Relaxed structures: AgCuGa2Te3Se

The Ga and Ag atoms of AgCuGa2Te3Se were arranged in different patterns on the sites that they share. All patterns used one cell of 16 atoms with 6 of these sites, and the atoms and the lattice relaxed.

AgCuGa2Te3Se (P1), P1 order with 67% unlike pairs, relaxed in r2SCAN:
16
Lattice="-3.0579 -2.9882 -5.9318 -3.0265 -3.062 5.9532 -6.1158 6.0816 -0.0532" pbc="T T T"
Ga -9.093 0.104 -2.958
Cu -6.189 2.997 -2.934
Se -7.707 1.633 -1.594
Te -4.519 -1.58 -1.541
Ag -6.177 0.099 -0.096
Ga -9.088 2.993 -0.084
Te -7.678 -1.522 1.549
Te -10.581 1.536 1.52
Te -4.481 1.52 1.536
Te -1.578 -1.538 1.565
Ga -6.019 -2.973 3.011
Cu -3.115 -0.08 3.035
Se -4.634 -1.445 4.376
Te -7.561 1.424 4.375
Ag -3.103 -2.979 5.873
Ga -6.014 -0.085 5.885

AgCuGa2Te3Se (P1), P1 order with 67% unlike pairs, relaxed in PBEsol:
16
Lattice="-3.0225 -2.9644 -5.9125 -2.9972 -3.0309 5.9334 -6.0452 6.0208 -0.0467" pbc="T T T"
Ga -8.99 0.099 -2.945
Cu -6.125 2.962 -2.918
Se -7.587 1.608 -1.577
Te -4.497 -1.566 -1.538
Ag -6.104 0.091 -0.092
Ga -8.983 2.961 -0.077
Te -7.595 -1.481 1.545
Te -10.468 1.495 1.516
Te -4.435 1.482 1.529
Te -1.563 -1.493 1.558
Ga -5.955 -2.944 3.002
Cu -3.09 -0.082 3.029
Se -4.552 -1.436 4.369
Te -7.507 1.411 4.361
Ag -3.069 -2.953 5.855
Ga -5.948 -0.082 5.869

AgCuGa2Te3Se (Cm), relaxed in r2SCAN:
{"group": "Cm", "cell": {"a": 8.528, "b": 8.43, "c": 7.428, "beta": 124.59}, "sites": [["Ag", "2a", 0.2745, 0.5, 0.5138], ["Cu", "2a", 0.2436, 0, 0.5099], ["Ga", "4b", 0.2477, 0.2407, 0.9923], ["Se", "2a", 0.1468, 0, 0.7587], ["Te", "2a", 0.1084, 0.5, 0.7405], ["Te", "4b", 0.1243, 0.2377, 0.2489]]}

AgCuGa2Te3Se (Cm), relaxed in PBEsol:
{"group": "Cm", "cell": {"a": 8.49, "b": 8.427, "c": 7.339, "beta": 125.01}, "sites": [["Ag", "2a", 0.2293, 0.5, 0.4884], ["Cu", "2a", 0.2575, 0, 0.489], ["Ga", "4b", 0.2533, 0.2404, 0.0081], ["Se", "2a", 0.3585, 0, 0.2466], ["Te", "2a", 0.3935, 0.5, 0.2621], ["Te", "4b", 0.3738, 0.2376, 0.7462]]}

AgCuGa2Te3Se (Pc), relaxed in PBEsol:
{"group": "Pc", "cell": {"a": 7.343, "b": 8.497, "c": 8.432, "beta": 124.8}, "sites": [["Ag", "2a", 0.9989, 0.4869, 0.9996], ["Cu", "2a", 0.4865, 0.2413, 0.4825], ["Ga", "2a", 0.0275, 0.0101, 0.0162], ["Ga", "2a", 0.4926, 0.2559, 0.0089], ["Se", "2a", 0.2611, 0.243, 0.1367], ["Te", "2a", 0.2588, 0.2481, 0.6252], ["Te", "2a", 0.7187, 0.4892, 0.6099], ["Te", "2a", 0.7506, 0.0053, 0.6279]]}

AgCuGa2Te3Se (P1), P1 order with 50% unlike pairs, relaxed in r2SCAN:
16
Lattice="-3.0278 -3.032 -6.0436 -3.0316 -3.0055 6.0327 -6.0552 6.0832 -0.0801" pbc="T T T"
Ag -8.984 0.149 -3.008
Cu -6.097 2.949 -2.958
Te -4.592 -1.554 -1.59
Se -7.508 1.641 -1.435
Ga -6.078 0.168 -0.064
Ga -8.923 3.063 0.081
Te -7.664 -1.499 1.427
Te -10.541 1.502 1.52
Te -4.448 1.515 1.475
Te -1.57 -1.393 1.61
Ga -5.965 -2.905 3.002
Cu -3.152 -0.035 3.013
Se -4.592 -1.412 4.364
Te -7.563 1.448 4.384
Ga -6.097 -0.095 5.765
Ag -3.097 -2.945 5.904

AgCuGa2Te3Se (P1), P1 order with 50% unlike pairs, relaxed in PBEsol:
16
Lattice="-2.9926 -3.0002 -5.9823 -3.0113 -2.9823 5.9832 -6.0211 6.0494 -0.0762" pbc="T T T"
Ag -8.926 0.144 -2.972
Cu -6.06 2.938 -2.929
Te -4.556 -1.55 -1.577
Se -7.46 1.638 -1.461
Ga -6.029 0.181 -0.074
Ga -8.867 3.06 0.053
Te -7.608 -1.454 1.443
Te -10.459 1.487 1.509
Te -4.417 1.515 1.494
Te -1.543 -1.382 1.613
Ga -5.91 -2.881 2.984
Cu -3.132 -0.041 2.988
Se -4.53 -1.391 4.352
Te -7.542 1.47 4.359
Ga -6.053 -0.07 5.736
Ag -3.093 -2.917 5.872
